Relaxed structures: Cu2NF

One point defect at a time was put into Cu2NF: N vacancy; Cu vacancy. The perfect cell has 32 atoms. Its lattice was held, and the atoms relaxed.

Cu2NF (P-4m2), relaxed in PBEsol (VASP):
{"group": "P-4m2", "cell": {"a": 2.875, "c": 5.543}, "sites": [["Cu", "2g", 0, 0.5, 0.7125], ["F", "1a", 0, 0, 0], ["N", "1d", 0, 0, 0.5]]}

A neutral N vacancy in Cu2NF (P-4m2), 32-atom cell, relaxed in PBEsol (VASP):
{"group": "I-42m", "cell": {"a": 8.131, "c": 11.086}, "sites": [["Cu", "8i", 0.1177, 0.1177, 0.9174], ["Cu", "8i", 0.124, 0.124, 0.395], ["Cu", "16j", 0.119, 0.371, 0.109], ["F", "4d", 0, 0.5, 0.25], ["F", "4e", 0, 0, 0.2054], ["F", "8i", 0.2283, 0.2283, 0.2495], ["N", "2b", 0, 0, 0.5], ["N", "4c", 0, 0.5, 0], ["N", "8i", 0.2498, 0.2498, 0.0053]]}

A neutral Cu vacancy in Cu2NF (P-4m2), 32-atom cell, relaxed in PBEsol (VASP):
{"group": "Fmm2", "cell": {"a": 11.499, "b": 11.499, "c": 11.086}, "sites": [["Cu", "4a", 0, 0, 0.5186], ["Cu", "8b", 0.25, 0.25, 0.0202], ["Cu", "8c", 0, 0.2464, 0.0163], ["Cu", "8d", 0.2498, 0, 0.5197], ["Cu", "16e", 0.1229, 0.1238, 0.2303], ["Cu", "16e", 0.1245, 0.1307, 0.7328], ["F", "8c", 0, 0.1197, 0.3777], ["F", "8c", 0, 0.1464, 0.8656], ["F", "16e", 0.2499, 0.1239, 0.8767], ["N", "8c", 0, 0.127, 0.1257], ["N", "8c", 0, 0.1277, 0.6231], ["N", "16e", 0.2495, 0.1243, 0.6268]]}
